Relaxed structures: CaGe2O5

In CaGe2O5, one Ge atom in 8 (6-fold site) was replaced by Mg, P or Co. All runs used one cell of 32 atoms, in which the atoms and the lattice relaxed.

Mg substituting for Ge (6-fold site) in CaGe2O5 (C2/c), 1 in 8, spin-polarized, relaxed in r2SCAN:
{"group": "P-1", "cell": {"a": 6.585, "b": 7.717, "c": 7.946, "alpha": 68.65, "beta": 87.56, "gamma": 86.83}, "sites": [["Ca", "2i", 0.0951, 0.7258, 0.0624], ["Ca", "2i", 0.396, 0.7809, 0.4446], ["Ge", "1d", 0.5, 0, 0], ["Ge", "2i", 0.122, 0.0582, 0.6827], ["Ge", "2i", 0.2552, 0.2376, 0.2395], ["Ge", "2i", 0.3842, 0.4379, 0.8114], ["Mg", "1g", 0, 0.5, 0.5], ["O", "2i", 0.0147, 0.8348, 0.7536], ["O", "2i", 0.066, 0.7687, 0.3503], ["O", "2i", 0.1326, 0.4317, 0.2975], ["O", "2i", 0.2075, 0.4029, 0.9904], ["O", "2i", 0.2316, 0.0385, 0.8909], ["O", "2i", 0.2855, 0.4607, 0.6057], ["O", "2i", 0.2911, 0.0815, 0.4986], ["O", "2i", 0.3826, 0.0493, 0.1908], ["O", "2i", 0.4319, 0.747, 0.1337], ["O", "2i", 0.4981, 0.6543, 0.7544]]}

Mg substituting for Ge (6-fold site) in CaGe2O5 (C2/c), 1 in 8, spin-polarized, relaxed in PBEsol:
{"group": "P-1", "cell": {"a": 6.573, "b": 7.679, "c": 7.978, "alpha": 68.87, "beta": 87.61, "gamma": 86.34}, "sites": [["Ca", "2i", 0.0931, 0.7219, 0.066], ["Ca", "2i", 0.3987, 0.7791, 0.4432], ["Ge", "1d", 0.5, 0, 0], ["Ge", "2i", 0.1232, 0.0584, 0.683], ["Ge", "2i", 0.2517, 0.2413, 0.2414], ["Ge", "2i", 0.3828, 0.4379, 0.8124], ["Mg", "1g", 0, 0.5, 0.5], ["O", "2i", 0.0177, 0.8324, 0.7589], ["O", "2i", 0.0695, 0.7684, 0.3509], ["O", "2i", 0.1315, 0.434, 0.2978], ["O", "2i", 0.2061, 0.4076, 0.9905], ["O", "2i", 0.2297, 0.0428, 0.8921], ["O", "2i", 0.2899, 0.456, 0.6054], ["O", "2i", 0.2918, 0.0782, 0.4991], ["O", "2i", 0.3835, 0.0496, 0.1931], ["O", "2i", 0.4289, 0.7478, 0.1313], ["O", "2i", 0.4948, 0.6579, 0.7512]]}

P substituting for Ge (6-fold site) in CaGe2O5 (C2/c), 1 in 8, relaxed in r2SCAN:
{"group": "P-1", "cell": {"a": 6.522, "b": 7.608, "c": 7.834, "alpha": 69.4, "beta": 87.39, "gamma": 84.6}, "sites": [["Ca", "2i", 0.1017, 0.7157, 0.059], ["Ca", "2i", 0.3934, 0.7871, 0.4409], ["Ge", "1d", 0.5, 0, 0], ["Ge", "2i", 0.127, 0.058, 0.6859], ["Ge", "2i", 0.2509, 0.2488, 0.2541], ["Ge", "2i", 0.3642, 0.4464, 0.8118], ["O", "2i", 0.0151, 0.8427, 0.7438], ["O", "2i", 0.055, 0.7392, 0.3751], ["O", "2i", 0.1029, 0.4489, 0.3255], ["O", "2i", 0.2005, 0.419, 0.0037], ["O", "2i", 0.2185, 0.046, 0.8993], ["O", "2i", 0.255, 0.4581, 0.5982], ["O", "2i", 0.3005, 0.086, 0.5035], ["O", "2i", 0.3854, 0.055, 0.1926], ["O", "2i", 0.4429, 0.7426, 0.1417], ["O", "2i", 0.4862, 0.6563, 0.7446], ["P", "1g", 0, 0.5, 0.5]]}

P substituting for Ge (6-fold site) in CaGe2O5 (C2/c), 1 in 8, relaxed in PBEsol:
{"group": "P-1", "cell": {"a": 6.516, "b": 7.605, "c": 7.848, "alpha": 69.4, "beta": 87.62, "gamma": 84.61}, "sites": [["Ca", "2i", 0.1001, 0.7165, 0.0598], ["Ca", "2i", 0.395, 0.7864, 0.4399], ["Ge", "1d", 0.5, 0, 0], ["Ge", "2i", 0.1274, 0.0581, 0.6858], ["Ge", "2i", 0.2507, 0.2492, 0.2541], ["Ge", "2i", 0.3635, 0.4463, 0.8117], ["O", "2i", 0.0168, 0.8407, 0.7469], ["O", "2i", 0.0573, 0.7387, 0.3766], ["O", "2i", 0.1006, 0.4505, 0.3235], ["O", "2i", 0.1993, 0.4208, 0.0037], ["O", "2i", 0.2162, 0.0492, 0.9005], ["O", "2i", 0.2558, 0.4554, 0.5965], ["O", "2i", 0.3016, 0.084, 0.5034], ["O", "2i", 0.3873, 0.0535, 0.1945], ["O", "2i", 0.4403, 0.7423, 0.1417], ["O", "2i", 0.4844, 0.6582, 0.7418], ["P", "1g", 0, 0.5, 0.5]]}

Co substituting for Ge (6-fold site) in CaGe2O5 (C2/c), 1 in 8, spin-polarized, relaxed in r2SCAN:
{"group": "P-1", "cell": {"a": 6.521, "b": 7.599, "c": 7.82, "alpha": 69.42, "beta": 86.85, "gamma": 85.35}, "sites": [["Ca", "2i", 0.1022, 0.7158, 0.0584], ["Ca", "2i", 0.3929, 0.7834, 0.4443], ["Co", "1g", 0, 0.5, 0.5], ["Ge", "1d", 0.5, 0, 0], ["Ge", "2i", 0.125, 0.059, 0.6853], ["Ge", "2i", 0.2501, 0.2472, 0.2519], ["Ge", "2i", 0.3722, 0.443, 0.8137], ["O", "2i", 0.0175, 0.8404, 0.7436], ["O", "2i", 0.0627, 0.7536, 0.3611], ["O", "2i", 0.1182, 0.445, 0.3093], ["O", "2i", 0.2011, 0.4132, 0.0003], ["O", "2i", 0.2262, 0.0405, 0.8964], ["O", "2i", 0.2731, 0.4562, 0.6032], ["O", "2i", 0.2993, 0.0865, 0.5015], ["O", "2i", 0.3783, 0.0534, 0.1928], ["O", "2i", 0.4392, 0.7449, 0.1382], ["O", "2i", 0.4848, 0.6584, 0.7544]]}

Co substituting for Ge (6-fold site) in CaGe2O5 (C2/c), 1 in 8, spin-polarized, relaxed in PBEsol:
{"group": "P-1", "cell": {"a": 6.515, "b": 7.589, "c": 7.831, "alpha": 69.47, "beta": 87.08, "gamma": 85.36}, "sites": [["Ca", "2i", 0.1002, 0.717, 0.059], ["Ca", "2i", 0.3943, 0.7822, 0.4438], ["Co", "1g", 0, 0.5, 0.5], ["Ge", "1d", 0.5, 0, 0], ["Ge", "2i", 0.1252, 0.0599, 0.6849], ["Ge", "2i", 0.25, 0.2474, 0.2523], ["Ge", "2i", 0.3709, 0.4428, 0.8135], ["O", "2i", 0.019, 0.8388, 0.7459], ["O", "2i", 0.0651, 0.7523, 0.3627], ["O", "2i", 0.1152, 0.4468, 0.3078], ["O", "2i", 0.1997, 0.4151, 0.0005], ["O", "2i", 0.2235, 0.0433, 0.8981], ["O", "2i", 0.2738, 0.4532, 0.6015], ["O", "2i", 0.3009, 0.0847, 0.5018], ["O", "2i", 0.3798, 0.0514, 0.195], ["O", "2i", 0.4367, 0.7444, 0.1379], ["O", "2i", 0.483, 0.6602, 0.7516]]}
